Relaxed structures: Zn4S2SeTe

One point defect at a time was put into Zn4S2SeTe: Zn vacancy (site 2 of 4); S-on-Se antisite; Zn-on-Te antisite. The perfect cell has 32 atoms. Its lattice was held, and the atoms relaxed.

A neutral Zn vacancy (site 2 of 4) in Zn4S2SeTe (Pm), 32-atom cell, spin-polarized, relaxed in PBE (VASP):
31
Lattice="-6.6025 0 -6.9706 6.6087 0 -6.9765 6.6056 -8.0627 -0.0029" pbc="T T T"
Se 4.07 -6.047 -12.749
S 7.427 -8.054 -11.612
Zn 3.259 -4.094 -11.546
Zn -0.249 -4.006 -9.555
Zn 6.494 -7.956 -9.456
Zn 6.494 -4.138 -9.456
S 4.092 -0.068 -9.367
S 4.155 -8.026 -9.313
S 4.155 -4.068 -9.313
Zn 3.474 -6.047 -8.154
Zn -3.053 -2.015 -8.232
Zn 3.553 -2.016 -8.235
Te 0.806 -6.047 -8.133
Te 7.786 -6.047 -8.124
Te 0.871 -2.02 -8.128
Zn 6.621 -6.047 -5.754
Se -2.493 -2.041 -5.773
Se 4.112 -1.99 -5.776
Se 4.121 -6.047 -5.744
Zn -0.104 -6.047 -5.604
Zn -0.015 -2.018 -5.611
Zn 6.59 -2.014 -5.614
S 7.434 -8.059 -4.652
S 7.434 -4.035 -4.652
Zn 9.861 -8 -4.576
S 0.818 -4.04 -4.635
Zn 3.242 -3.994 -4.555
Zn -3.364 -0.038 -4.552
Zn -0.252 -0.025 -2.581
S 4.089 -3.963 -2.393
Te 0.868 -2.011 -1.154

A neutral S-on-Se antisite in Zn4S2SeTe (Pm), 32-atom cell, relaxed in PBE (VASP):
32
Lattice="-6.6025 0 -6.9706 6.6087 0 -6.9765 6.6056 -8.0627 -0.0029" pbc="T T T"
Se 4.117 -6.047 -12.732
S 7.453 -8.051 -11.625
Zn 3.202 -4.034 -11.547
Zn 6.498 -8.059 -9.479
Zn -0.108 -4.038 -9.46
Zn 6.498 -4.035 -9.479
S 10.744 -8.044 -9.373
S 4.139 -8.054 -9.336
S 4.139 -4.04 -9.336
Zn 10.088 -6.047 -8.203
Zn -3.107 -2.025 -8.215
Zn 3.499 -2.006 -8.218
Te 0.873 -6.047 -8.121
Zn 3.519 -6.047 -8.121
Te 7.441 -6.047 -8.122
Te 0.857 -2.013 -8.138
S 4.122 -6.047 -5.762
Se -2.485 -2.01 -5.761
Se 4.12 -2.022 -5.764
Zn 6.52 -6.047 -5.651
Zn 0 -6.047 -5.641
Zn 0.013 -2.024 -5.642
Zn 6.618 -2.007 -5.645
S 7.403 -8.052 -4.651
S 7.403 -4.042 -4.651
Zn 9.805 -8.06 -4.576
Zn 3.255 -7.999 -4.632
Zn 3.255 -4.095 -4.632
S 0.845 -4.043 -4.649
Zn 6.495 -8.056 -2.49
S 4.136 -4.05 -2.396
Te 0.854 -2.019 -1.164

A neutral Zn-on-Te antisite in Zn4S2SeTe (Pm), 32-atom cell, relaxed in PBE (VASP):
32
Lattice="-6.6025 0 -6.9706 6.6087 0 -6.9765 6.6056 -8.0627 -0.0029" pbc="T T T"
Se 4.164 -6.047 -12.626
S 0.875 -0.005 -11.712
Zn 3.198 -3.991 -11.513
Zn 6.372 -7.402 -9.698
Zn 6.372 -4.692 -9.698
Zn -0.122 -3.861 -9.38
S 10.706 -8.036 -9.326
S 4.081 -4.026 -9.321
S -2.525 -0.005 -9.318
Te 0.799 -6.047 -8.201
Zn 3.437 -6.047 -8.206
Te 7.37 -2.397 -8.228
Zn -3.212 -2.032 -8.182
Zn 3.394 -1.999 -8.185
Te 0.765 -1.634 -8.225
Zn 10.285 -6.047 -8.065
Zn 7.57 -6.047 -7.885
Se 4.26 -6.047 -5.812
Se -2.482 -2.023 -5.763
Se 4.123 -2.008 -5.766
Zn 0.078 -6.047 -5.704
Zn 0.028 -2.008 -5.721
Zn 6.633 -2.023 -5.724
Zn 6.807 -6.047 -5.51
S 0.872 -4.027 -4.738
Zn 3.267 -8.032 -4.624
Zn 3.267 -4.062 -4.624
S 7.424 -3.971 -4.566
S 0.818 -0.06 -4.563
Zn 3.195 -0.04 -4.539
Zn -0.125 -0.17 -2.407
S 4.097 -4.059 -2.35
